Relaxed structures: MgCdSeTe

Biaxial strain was applied to MgCdSeTe in the (10-10) plane. Positive strain is tensile. Indices refer to the conventional cell of the ordered crystal (R3m). The atoms and the rest of the lattice relaxed, so that the only stress is the imposed one.

MgCdSeTe (R3m), -2% biaxial strain in the (10-10) plane, relaxed in HSE06 (VASP):
{"group": "Cm", "cell": {"a": 7.822, "b": 4.341, "c": 7.614, "beta": 111.04}, "sites": [["Cd", "2a", 0.4969, 0.5, 0.9828], ["Mg", "2a", 0.0085, 0.5, 0.5233], ["Se", "2a", 0.368, 0.5, 0.6106], ["Te", "2a", 0.3766, 0, 0.1334]]}

MgCdSeTe (R3m), -2% biaxial strain in the (10-10) plane, relaxed in PBEsol (VASP):
{"group": "Cm", "cell": {"a": 7.797, "b": 4.323, "c": 7.548, "beta": 111.24}, "sites": [["Cd", "2a", 0.497, 0.5, 0.9829], ["Mg", "2a", 0.0095, 0.5, 0.5255], ["Se", "2a", 0.3674, 0.5, 0.6097], ["Te", "2a", 0.3761, 0, 0.1319]]}

MgCdSeTe (R3m), -2% biaxial strain in the (10-10) plane, relaxed in r2SCAN (VASP):
{"group": "Cm", "cell": {"a": 7.818, "b": 4.338, "c": 7.613, "beta": 111.08}, "sites": [["Cd", "2a", 0.0031, 0, 0.0176], ["Mg", "2a", 0.4913, 0, 0.476], ["Se", "2a", 0.1324, 0, 0.39], ["Te", "2a", 0.1232, 0.5, 0.8664]]}

MgCdSeTe (R3m), -1% biaxial strain in the (10-10) plane, relaxed in HSE06 (VASP):
{"group": "Cm", "cell": {"a": 7.746, "b": 4.386, "c": 7.652, "beta": 110.22}, "sites": [["Cd", "2a", 0.4953, 0.5, 0.9821], ["Mg", "2a", 0.0077, 0.5, 0.5217], ["Se", "2a", 0.3698, 0.5, 0.6123], ["Te", "2a", 0.3773, 0, 0.1338]]}

MgCdSeTe (R3m), -1% biaxial strain in the (10-10) plane, relaxed in PBEsol (VASP):
{"group": "Cm", "cell": {"a": 7.717, "b": 4.367, "c": 7.583, "beta": 110.37}, "sites": [["Cd", "2a", 0.4954, 0.5, 0.9822], ["Mg", "2a", 0.0084, 0.5, 0.5237], ["Se", "2a", 0.3694, 0.5, 0.6117], ["Te", "2a", 0.3768, 0, 0.1323]]}

MgCdSeTe (R3m), -1% biaxial strain in the (10-10) plane, relaxed in r2SCAN (VASP):
{"group": "Cm", "cell": {"a": 7.741, "b": 4.382, "c": 7.65, "beta": 110.24}, "sites": [["Cd", "2a", 0.4952, 0.5, 0.9816], ["Mg", "2a", 0.0079, 0.5, 0.5225], ["Se", "2a", 0.3695, 0.5, 0.6118], ["Te", "2a", 0.3774, 0, 0.1341]]}

MgCdSeTe (R3m), +1% biaxial strain in the (10-10) plane, relaxed in HSE06 (VASP):
{"group": "Cm", "cell": {"a": 7.601, "b": 4.474, "c": 7.73, "beta": 108.63}, "sites": [["Cd", "2a", 0.4925, 0.5, 0.9809], ["Mg", "2a", 0.0059, 0.5, 0.5192], ["Se", "2a", 0.3727, 0.5, 0.6154], ["Te", "2a", 0.3789, 0, 0.1345]]}

MgCdSeTe (R3m), +1% biaxial strain in the (10-10) plane, relaxed in PBEsol (VASP):
{"group": "Cm", "cell": {"a": 7.563, "b": 4.455, "c": 7.655, "beta": 108.68}, "sites": [["Cd", "2a", 0.0076, 0, 0.019], ["Mg", "2a", 0.4937, 0, 0.4793], ["Se", "2a", 0.1272, 0, 0.3847], ["Te", "2a", 0.1216, 0.5, 0.867]]}

MgCdSeTe (R3m), +1% biaxial strain in the (10-10) plane, relaxed in r2SCAN (VASP):
{"group": "Cm", "cell": {"a": 7.593, "b": 4.471, "c": 7.725, "beta": 108.59}, "sites": [["Cd", "2a", 0.4921, 0.5, 0.9804], ["Mg", "2a", 0.0063, 0.5, 0.5198], ["Se", "2a", 0.3727, 0.5, 0.6149], ["Te", "2a", 0.3788, 0, 0.1349]]}

MgCdSeTe (R3m), +2% biaxial strain in the (10-10) plane, relaxed in HSE06 (VASP):
{"group": "Cm", "cell": {"a": 7.53, "b": 4.518, "c": 7.771, "beta": 107.86}, "sites": [["Cd", "2a", 0.491, 0.5, 0.9804], ["Mg", "2a", 0.0053, 0.5, 0.5181], ["Se", "2a", 0.3741, 0.5, 0.6167], ["Te", "2a", 0.3796, 0, 0.1348]]}

MgCdSeTe (R3m), +2% biaxial strain in the (10-10) plane, relaxed in PBEsol (VASP):
{"group": "Cm", "cell": {"a": 7.487, "b": 4.499, "c": 7.692, "beta": 107.81}, "sites": [["Cd", "2a", 0.4909, 0.5, 0.9804], ["Mg", "2a", 0.0056, 0.5, 0.5195], ["Se", "2a", 0.3746, 0.5, 0.6169], ["Te", "2a", 0.3789, 0, 0.1332]]}

MgCdSeTe (R3m), +2% biaxial strain in the (10-10) plane, relaxed in r2SCAN (VASP):
{"group": "Cm", "cell": {"a": 7.521, "b": 4.515, "c": 7.765, "beta": 107.78}, "sites": [["Cd", "2a", 0.0093, 0, 0.0202], ["Mg", "2a", 0.4944, 0, 0.4812], ["Se", "2a", 0.1258, 0, 0.3838], ["Te", "2a", 0.1205, 0.5, 0.8649]]}

MgCdSeTe (R3m), +2% biaxial strain in the (10-10) plane, other dimensions held, relaxed in HSE06 (VASP):
{"group": "Cm", "cell": {"a": 7.673, "b": 4.518, "c": 7.827, "beta": 109.07}, "sites": [["Cd", "2a", 0.0075, 0, 0.0184], ["Mg", "2a", 0.4947, 0, 0.4815], ["Se", "2a", 0.1271, 0, 0.3835], ["Te", "2a", 0.1208, 0.5, 0.8666]]}

MgCdSeTe (R3m), +2% biaxial strain in the (10-10) plane, other dimensions held, relaxed in PBEsol (VASP):
{"group": "Cm", "cell": {"a": 7.64, "b": 4.499, "c": 7.754, "beta": 109.17}, "sites": [["Cd", "2a", 0.0072, 0, 0.0182], ["Mg", "2a", 0.4946, 0, 0.48], ["Se", "2a", 0.1272, 0, 0.3835], ["Te", "2a", 0.1211, 0.5, 0.8683]]}

MgCdSeTe (R3m), +2% biaxial strain in the (10-10) plane, other dimensions held, relaxed in r2SCAN (VASP):
{"group": "Cm", "cell": {"a": 7.667, "b": 4.515, "c": 7.824, "beta": 109.06}, "sites": [["Cd", "2a", 0.0077, 0, 0.0189], ["Mg", "2a", 0.4944, 0, 0.4808], ["Se", "2a", 0.1272, 0, 0.3841], ["Te", "2a", 0.1207, 0.5, 0.8663]]}
